Relaxed structures: Na2PS3

Films of Na2PS3 with (110) faces were cut to different thicknesses. Each has the bulk's composition, and bare surfaces. Indices refer to the conventional cell of the ordered crystal (C2/m). The in-plane lattice was held at the bulk's, and all atoms relaxed.

The (110) surface of Na2PS3 (C2/m), 5.6 Å film, relaxed in PBEsol:
12
Lattice="7.5143 0.0007 0 -0.9557 6.4308 0 0 0 17.1837" pbc="T T F"
S 2.264 2.502 6.457
Na 0.206 6.368 6.894
S 6.288 3.963 7.421
Na 4.677 1.611 7.538
P 2.041 3.309 8.291
S 2.368 5.342 8.306
S 7.06 1.051 8.877
P -0.127 3.084 8.892
Na 4.751 4.782 9.645
S 3.139 2.431 9.762
Na 1.707 0.025 10.29
S -0.351 3.891 10.727

The (110) surface of Na2PS3 (C2/m), 11.1 Å film, relaxed in PBEsol:
24
Lattice="7.5143 0.0007 0 -0.9557 6.4308 0 0 0 22.757" pbc="T T F"
S 2.288 2.487 6.449
Na 0.179 6.371 6.883
S 6.258 3.949 7.418
Na 4.69 1.59 7.565
S 2.339 5.372 8.226
P 2.045 3.347 8.254
S 7.119 1.044 8.891
P -0.124 3.068 8.851
Na 4.734 4.957 9.641
S 3.159 2.499 9.743
Na 1.887 0.018 10.472
S -0.325 3.927 10.682
S 3.195 5.661 12.075
Na 1.939 3.14 12.285
S 0.667 0.659 13.014
Na 5.65 4.633 13.116
P 3.949 0.09 13.906
S 4.221 2.115 13.866
S 0.531 4.217 14.531
P 0.825 6.242 14.503
Na 6.65 1.569 15.192
S 4.127 5.641 15.339
Na 2.691 3.218 15.874
S 1.538 0.671 16.308

The (110) surface of Na2PS3 (C2/m), 16.7 Å film, relaxed in PBEsol:
36
Lattice="7.5143 0.0007 0 -0.9557 6.4308 0 0 0 28.3302" pbc="T T F"
S 2.292 2.493 6.442
Na 0.181 6.379 6.877
S 6.261 3.955 7.41
Na 4.694 1.597 7.56
P 2.05 3.355 8.246
S 2.344 5.38 8.213
P -0.119 3.076 8.843
S 7.125 1.053 8.889
Na 4.739 4.966 9.635
S 3.162 2.51 9.737
Na 1.899 0.026 10.464
S -0.321 3.942 10.672
S 3.215 5.657 12.068
Na 1.93 3.141 12.273
S 0.638 0.64 13.011
Na 5.671 4.623 13.133
S 4.172 2.153 13.793
P 3.951 0.136 13.869
S 0.61 4.201 14.538
P 0.832 6.218 14.461
Na 6.626 1.732 15.197
S 4.144 5.714 15.319
Na 2.852 3.213 16.058
S 1.567 0.698 16.262
S 5.104 2.413 17.658
Na 2.883 6.329 17.866
S 1.62 3.844 18.593
Na 0.043 1.388 18.696
S 5.172 5.302 19.442
P 4.901 3.278 19.487
S 2.438 0.974 20.117
P 2.732 2.999 20.084
Na 0.088 4.757 20.77
S 6.035 2.4 20.92
Na 3.646 6.406 21.454
S 2.491 3.862 21.888
